Monoclinic In2Al3P2As3 from first principles

The starting structure is that of AlAs (F-43m), with 2/5 of the As replaced by P and 2/5 of the Al replaced by In in one ordered arrangement.

We optimised the atoms and lattice with plane-wave HSE06 in our DFT code, keeping the symmetry. We then ran r2SCAN+SOC (our DFT code) on the result. For comparison we relaxed it with r2SCAN (our DFT code).

Computing times, on virtual CPUs of a shared AMD EPYC server
Method | k-points | One run
HSE06 (our DFT code) | 5×5×4 | 1.8 min on 4 CPUs
HSE06 (VASP) | 3×3×2 | not given
r2SCAN (our DFT code) | 5×5×4 | 82 s on 1 CPU
TM (VASP) | 5×5×4 | not given
r2SCAN+SOC (our DFT code) | 5×5×4 | 96 s on 2 CPUs
HISS (our DFT code) | 3×3×2 | 83 s on 1 CPU
One run is the wall time to compute the 10-atom cell from scratch, at fixed geometry with those k-points, plus any analysis of its bands, orbitals and charges, which differs between methods. Semilocal runs correct the energies, forces and stresses of HSE06 (VASP) and HISS (our DFT code) for a coarse k-mesh, and a single run's time leaves them out.

The formation energy's elemental references include orthorhombic P.

The crystal is monoclinic (C2). Its primitive cell in POSCAR format:
In2Al3P2As3
1.0
0.002 2.8804 6.4118
0.002 -2.8804 6.4118
6.4494 0 -6.4098
Al P As In
3 2 3 2
Direct
0.9883 0.7898 0.1848
0.6128 0.3872 0
0.2102 0.0117 0.8152
0.6417 0.9717 0.9178
0.0283 0.3583 0.0822
0.4334 0.7328 0.2781
0.2672 0.5666 0.7219
0.8828 0.1172 0.5
0.7947 0.6093 0.6093
0.3907 0.2053 0.3907

Al has 2 As at 2.45 to 2.46 and 2 P at 2.39 Å; In has 3 As at 2.62 and 1 P at 2.56 Å.

Method | Band gap (eV) | Formation energy (eV/atom) | Volume per atom (Å³) | Harmonic-mean hole mass (m_e)
HSE06 | 2.12 | −0.538 | 23.83 | n/a
r2SCAN | 1.82 | −0.558 | 23.83 | 0.27
r2SCAN+SOC | 1.76 | n/a | n/a | 0.26

In HSE06 the gap is indirect; the valence edge is mainly As p and P p. The machine-learned potential PET-OMAD-S disagrees on the formation energy, giving −0.371 eV/atom. PBEsol in our DFT code disagrees on the formation energy, giving −0.375 eV/atom.

At 0 K, PBEsol in our DFT code finds no imaginary vibration at the zone centre.